Computed properties of FePtNi (P3m1)

The starting structure is that of Ni (Fm-3m), with 1/3 of the Ni replaced by Pt and 1/3 of the Ni replaced by Fe in one ordered arrangement.

How was it computed?
We optimised the atoms and lattice with plane-wave PBEsol in VASP, keeping the symmetry. For comparison we relaxed it with the machine-learned potential PET-OMat-S.

Computing times, on virtual CPUs of a shared server
Method | k-points | One run
PBEsol (VASP) | 17×17×7 | 2.9 min on 1 CPU
PET-OMat-S | n/a | under 1 s on 1 CPU
One run is the wall time to compute the 3-atom cell from scratch, at fixed geometry with those k-points, plus any analysis of its bands, orbitals and charges, which differs between methods.

The density of states is a broadened average over interpolated bands, and can be 20% or more from the value at the Fermi level itself. The Fermi velocity is from interpolated bands, which at times puts it 10 to 20% too low. Bulk FePtNi was computed with parallel spins. At its relaxed geometry under PBEsol, the lower of two antiparallel starts ends within 15 meV per magnetic atom, so the true order is left open.

What does the calculation predict?
Property | PBEsol | PET-OMat-S
Formation energy (eV/atom) | −0.043 | −0.069
Spin moment per atom (μB) | 1.22 | n/a
Volume per atom (Å³) | 12.56 | 13.04
Bulk modulus (GPa) | n/a | 195
Density of states at E_F (states/eV per atom) | 0.86 | n/a
Mean Fermi velocity (10⁵ m/s) | 4.0 | n/a

It has no band gap in PBEsol, and the states at the Fermi level are mainly Ni d, Fe d and Pt d. PBEsol in the program GPAW has no result, as it didn't converge within the allowed steps.

What is known of its stability?
At 0 K, PET-OMat-S finds no imaginary vibration in a supercell of 48 atoms.

Where are the atoms?
The crystal is trigonal (P3m1). Its primitive cell in JSON:
{"lattice_angstrom": [[2.6352, 0.0, 0.0], [-1.3176, 2.2822, 0.0], [0.0, 0.0, 6.2675]], "species": ["Fe", "Ni", "Pt"], "fractional": [[0.6667, 0.3333, 0.6801], [0.0, 0.0, 0.9856], [0.3333, 0.6667, 0.3343]]}